Relaxed structures: AlBNAs

In AlBNAs, every As atom was replaced by P or Sb. Each began in the structure of AlBNAs, and the atoms and the lattice relaxed within its symmetry.

AlBNP (Pmm2), relaxed in PBEsol (VASP):
{"group": "Pmm2", "cell": {"a": 2.75, "b": 3.381, "c": 4.765}, "sites": [["Al", "1a", 0, 0, 0.9117], ["B", "1d", 0.5, 0.5, 0.5479], ["N", "1b", 0, 0.5, 0.7227], ["P", "1c", 0.5, 0, 0.3177]]}

AlBNSb (Pmm2), unstable to distortion according to a learned potential, relaxed in PBEsol (VASP):
{"group": "Pmm2", "cell": {"a": 2.762, "b": 3.786, "c": 5.527}, "sites": [["Al", "1a", 0, 0, 0.8496], ["B", "1d", 0.5, 0.5, 0.5968], ["N", "1b", 0, 0.5, 0.7291], ["Sb", "1c", 0.5, 0, 0.3244]]}

AlBNSb (Pmm2), held on the lattice of AlBNAs, relaxed in PBEsol (VASP):
{"group": "Pmm2", "cell": {"a": 2.704, "b": 3.578, "c": 5.029}, "sites": [["Al", "1a", 0, 0, 0.8551], ["B", "1d", 0.5, 0.5, 0.5918], ["N", "1b", 0, 0.5, 0.7406], ["Sb", "1c", 0.5, 0, 0.3125]]}
